Orthorhombic Ag6ZrSnSe8 from first principles

Ag6ZrSnSe8 was built from Ag3SnSe4 (I-42m) by replacing 50% of the Sn by Zr in an ordered pattern.

How was it computed?
r2SCAN: meta-GGA DFT (our DFT code), gave the structure
HSE06: hybrid DFT (our DFT code), relaxed for itself
PBEsol: plane-wave DFT (our DFT code), relaxed for itself
PET-OMat-S: machine-learned potential, relaxed for itself

Computing times, on virtual CPUs of a shared AMD EPYC server
Method | k-points | One run
r2SCAN (our DFT code) | 5×5×4 | 3.1 min on 2 CPUs
r2SCAN (VASP) | 5×5×4 | not given
PBEsol (our DFT code) | 5×5×4 | 2.9 min on 1 CPU
MS1 (VASP) | 5×5×4 | not given
r2SCAN (our DFT code, second run) | 5×5×4 | 99 s on 2 CPUs
HSE06 (our DFT code) | 5×5×4 | 3.8 min on 16 CPUs
PET-OMat-S | n/a | under 1 s on 1 CPU
One run is the wall time to compute the 16-atom cell from scratch, at fixed geometry with those k-points, plus any analysis of its bands, orbitals and charges, which differs between methods.

HSE06 tends to make a metal's bands too wide and its moments too large, so a GGA is often nearer to measurement. The density of states is a broadened average over interpolated bands, and can be 20% or more from the value at the Fermi level itself.

Where are the atoms?
The crystal is orthorhombic, Amm2 (No. 38), with a = 8.500 Å, b = 8.541 Å, c = 12.038 Å. Its sites are Se 4d (0, 0.248, 0.3765), 4e (1/2, 0.256, 0.3782), 4c (0.254, 0, 0.1258), 4c (0.242, 0, 0.6199); Ag 2a (0, 0, 0.0019), 2b (1/2, 0, 0.5002), 8f (0.252, 0.253, 0.2500); Zr 2a (0, 0, 0.4957); Sn 2b (1/2, 0, 0.0017).

What does the calculation predict?
Formation energy (eV/atom): r2SCAN gives −0.373, HSE06 gives −0.365, PBEsol gives −0.250, PET-OMat-S gives −0.324
Volume per atom (Å³): r2SCAN gives 27.31, HSE06 gives 27.60, PBEsol gives 26.29, PET-OMat-S gives 27.89
Bulk modulus (GPa): PET-OMat-S gives 47
Density of states within 0.4 eV of E_F (states/eV per atom): r2SCAN gives 0.60, HSE06 gives 0.55, PBEsol gives 0.58

It has no band gap in r2SCAN, and the states at the Fermi level are mainly Se p and Ag d. It has none in HSE06 either.

What is known of its stability?
At 0 K, PET-OMat-S finds no imaginary vibration at the zone centre. Its r2SCAN energy of mixing from Ag3SnSe4 and Ag3ZrSe4 in the I-42m structure is +4 meV/atom.